Relaxed structures: B2AsSb

Biaxial strain was applied to B2AsSb in the (001) plane. Positive strain is tensile. The atoms and the rest of the lattice relaxed, so that the only stress is the imposed one.

B2AsSb (P-4m2), relaxed in LDA (GPAW):
{"group": "P-4m2", "cell": {"a": 3.501, "c": 4.973}, "sites": [["As", "1c", 0.5, 0.5, 0.5], ["B", "2g", 0, 0.5, 0.7303], ["Sb", "1a", 0, 0, 0]]}

B2AsSb (P-4m2), -0.75% biaxial strain in the (001) plane, relaxed in PBEsol (Quantum ESPRESSO):
{"group": "P-4m2", "cell": {"a": 3.508, "c": 5.043}, "sites": [["As", "1c", 0.5, 0.5, 0.5], ["B", "2g", 0, 0.5, 0.7297], ["Sb", "1a", 0, 0, 0]]}

B2AsSb (P-4m2), -0.75% biaxial strain in the (001) plane, relaxed in LDA (GPAW):
{"group": "P-4m2", "cell": {"a": 3.474, "c": 4.994}, "sites": [["As", "1c", 0.5, 0.5, 0.5], ["B", "2g", 0, 0.5, 0.73], ["Sb", "1a", 0, 0, 0]]}

B2AsSb (P-4m2), -1.5% biaxial strain in the (001) plane, relaxed in PBEsol (Quantum ESPRESSO):
{"group": "P-4m2", "cell": {"a": 3.482, "c": 5.065}, "sites": [["As", "1c", 0.5, 0.5, 0.5], ["B", "2g", 0, 0.5, 0.7295], ["Sb", "1a", 0, 0, 0]]}

B2AsSb (P-4m2), -1.5% biaxial strain in the (001) plane, relaxed in LDA (GPAW):
{"group": "P-4m2", "cell": {"a": 3.448, "c": 5.016}, "sites": [["As", "1c", 0.5, 0.5, 0.5], ["B", "2g", 0, 0.5, 0.7298], ["Sb", "1a", 0, 0, 0]]}

B2AsSb (P-4m2), -2.25% biaxial strain in the (001) plane, relaxed in PBEsol (Quantum ESPRESSO):
{"group": "P-4m2", "cell": {"a": 3.455, "c": 5.086}, "sites": [["As", "1c", 0.5, 0.5, 0.5], ["B", "2g", 0, 0.5, 0.7292], ["Sb", "1a", 0, 0, 0]]}

B2AsSb (P-4m2), -2.25% biaxial strain in the (001) plane, relaxed in LDA (GPAW):
{"group": "P-4m2", "cell": {"a": 3.422, "c": 5.037}, "sites": [["As", "1c", 0.5, 0.5, 0.5], ["B", "2g", 0, 0.5, 0.7295], ["Sb", "1a", 0, 0, 0]]}

B2AsSb (P-4m2), -2.25% biaxial strain in the (001) plane, other dimensions held, relaxed in PBEsol (Quantum ESPRESSO):
{"group": "P-4m2", "cell": {"a": 3.455, "c": 5.022}, "sites": [["As", "1c", 0.5, 0.5, 0.5], ["B", "2g", 0, 0.5, 0.7291], ["Sb", "1a", 0, 0, 0]]}

B2AsSb (P-4m2), -2.25% biaxial strain in the (001) plane, other dimensions held, relaxed in LDA (GPAW):
{"group": "P-4m2", "cell": {"a": 3.422, "c": 4.973}, "sites": [["As", "1c", 0.5, 0.5, 0.5], ["B", "2g", 0, 0.5, 0.7294], ["Sb", "1a", 0, 0, 0]]}
